Relaxed structures: Li2BaAsP

In Li2BaAsP, every As atom was replaced by Sb or Bi. Each began in the structure of Li2BaAsP, and the atoms and the lattice relaxed within its symmetry.

Li2BaAsP (I4mm), relaxed in PBEsol (VASP):
{"group": "I4mm", "cell": {"a": 4.443, "c": 10.27}, "sites": [["As", "2a", 0, 0, 0.1366], ["Ba", "2a", 0, 0, 0.7545], ["Li", "4b", 0, 0.5, 0.5], ["P", "2a", 0, 0, 0.3706]]}

Li2BaAsP (I4mm), relaxed in SOGGA (VASP):
{"group": "I4mm", "cell": {"a": 4.429, "c": 10.186}, "sites": [["As", "2a", 0, 0, 0.1363], ["Ba", "2a", 0, 0, 0.7546], ["Li", "4b", 0, 0.5, 0.4999], ["P", "2a", 0, 0, 0.371]]}

Li2BaAsP (I4mm), relaxed in LDA (GPAW):
{"group": "I4mm", "cell": {"a": 4.416, "c": 10.149}, "sites": [["As", "2a", 0, 0, 0.1356], ["Ba", "2a", 0, 0, 0.7545], ["Li", "4b", 0, 0.5, 0.0001], ["P", "2a", 0, 0, 0.3715]]}

Li2BaAsP (I4mm), relaxed in SOGGA11-X (VASP):
{"group": "I4mm", "cell": {"a": 4.488, "c": 10.345}, "sites": [["As", "2a", 0, 0, 0.1374], ["Ba", "2a", 0, 0, 0.7545], ["Li", "4b", 0, 0.5, 0.0004], ["P", "2a", 0, 0, 0.3691]]}

Li2BaSbP (I4mm), relaxed in PBEsol (VASP):
{"group": "I4mm", "cell": {"a": 4.571, "c": 10.836}, "sites": [["Ba", "2a", 0, 0, 0.762], ["Li", "4b", 0, 0.5, 0.4944], ["P", "2a", 0, 0, 0.3751], ["Sb", "2a", 0, 0, 0.1359]]}

Li2BaSbP (I4mm), relaxed in SOGGA (VASP):
{"group": "I4mm", "cell": {"a": 4.554, "c": 10.753}, "sites": [["Ba", "2a", 0, 0, 0.7625], ["Li", "4b", 0, 0.5, 0.4941], ["P", "2a", 0, 0, 0.3753], ["Sb", "2a", 0, 0, 0.1356]]}

Li2BaSbP (I4mm), relaxed in LDA (GPAW):
{"group": "I4mm", "cell": {"a": 4.533, "c": 10.69}, "sites": [["Ba", "2a", 0, 0, 0.7627], ["Li", "4b", 0, 0.5, 0.4946], ["P", "2a", 0, 0, 0.3752], ["Sb", "2a", 0, 0, 0.1348]]}

Li2BaSbP (I4mm), relaxed in SOGGA11-X (VASP):
{"group": "I4mm", "cell": {"a": 4.626, "c": 10.931}, "sites": [["Ba", "2a", 0, 0, 0.762], ["Li", "4b", 0, 0.5, 0.4955], ["P", "2a", 0, 0, 0.3728], ["Sb", "2a", 0, 0, 0.136]]}

Li2BaBiP (I4mm), relaxed in PBEsol (VASP):
{"group": "I4mm", "cell": {"a": 4.606, "c": 11.096}, "sites": [["Ba", "2a", 0, 0, 0.7625], ["Bi", "2a", 0, 0, 0.1359], ["Li", "4b", 0, 0.5, 0.4919], ["P", "2a", 0, 0, 0.3795]]}

Li2BaBiP (I4mm), relaxed in SOGGA (VASP):
{"group": "I4mm", "cell": {"a": 4.589, "c": 11.017}, "sites": [["Ba", "2a", 0, 0, 0.7629], ["Bi", "2a", 0, 0, 0.1356], ["Li", "4b", 0, 0.5, 0.4917], ["P", "2a", 0, 0, 0.3797]]}

Li2BaBiP (I4mm), relaxed in LDA (GPAW):
{"group": "I4mm", "cell": {"a": 4.569, "c": 10.962}, "sites": [["Ba", "2a", 0, 0, 0.7632], ["Bi", "2a", 0, 0, 0.1347], ["Li", "4b", 0, 0.5, 0.4921], ["P", "2a", 0, 0, 0.3797]]}

Li2BaSbP (I4mm), held on the lattice of Li2BaAsP, relaxed in r2SCAN (VASP):
{"group": "I4mm", "cell": {"a": 4.496, "c": 10.371}, "sites": [["Ba", "2a", 0, 0, 0.7626], ["Li", "4b", 0, 0.5, 0.4937], ["P", "2a", 0, 0, 0.3786], ["Sb", "2a", 0, 0, 0.1332]]}

Li2BaSbP (I4mm), held on the lattice of Li2BaAsP, relaxed in PBEsol (VASP):
{"group": "I4mm", "cell": {"a": 4.444, "c": 10.267}, "sites": [["Ba", "2a", 0, 0, 0.7632], ["Li", "4b", 0, 0.5, 0.4933], ["P", "2a", 0, 0, 0.3792], ["Sb", "2a", 0, 0, 0.1327]]}

Li2BaSbP (I4mm), held on the lattice of Li2BaAsP, relaxed in SOGGA (VASP):
{"group": "I4mm", "cell": {"a": 4.429, "c": 10.183}, "sites": [["Ba", "2a", 0, 0, 0.7633], ["Li", "4b", 0, 0.5, 0.493], ["P", "2a", 0, 0, 0.3798], ["Sb", "2a", 0, 0, 0.1325]]}

Li2BaSbP (I4mm), held on the lattice of Li2BaAsP, relaxed in LDA (GPAW):
{"group": "I4mm", "cell": {"a": 4.416, "c": 10.143}, "sites": [["Ba", "2a", 0, 0, 0.7633], ["Li", "4b", 0, 0.5, 0.4936], ["P", "2a", 0, 0, 0.3794], ["Sb", "2a", 0, 0, 0.1319]]}
